Relaxed structures: HfZrO4

Films of HfZrO4 with (100) faces were cut to different thicknesses. Each has the bulk's composition, and bare surfaces. Indices refer to the conventional cell of the ordered crystal (Pmmn). On the tetragonal axes of the simpler crystal in which Hf and Zr aren't told apart, (100) is of the type {100}. The in-plane lattice was held at the bulk's, and all atoms relaxed.

The (100) surface of HfZrO4 (Pmmn), 5.4 Å film, relaxed in PBE (GPAW):
18
Lattice="10.4935 0 0 0 3.6081 0 0 0 16.6052" pbc="T T F"
O 6.849 0 6.337
O 1.597 0 6.352
O 4.067 0 6.568
O 9.315 0 6.562
Hf 2.619 1.804 6.665
Zr 7.87 1.804 6.655
Zr 5.147 0 8.303
Hf 10.391 0 8.303
O 1.244 1.804 8.303
O 3.843 1.804 8.303
O 6.497 1.804 8.303
O 9.102 1.804 8.303
Hf 2.619 1.804 9.94
O 4.067 0 10.037
O 9.315 0 10.043
Zr 7.87 1.804 9.95
O 1.597 0 10.254
O 6.849 0 10.268
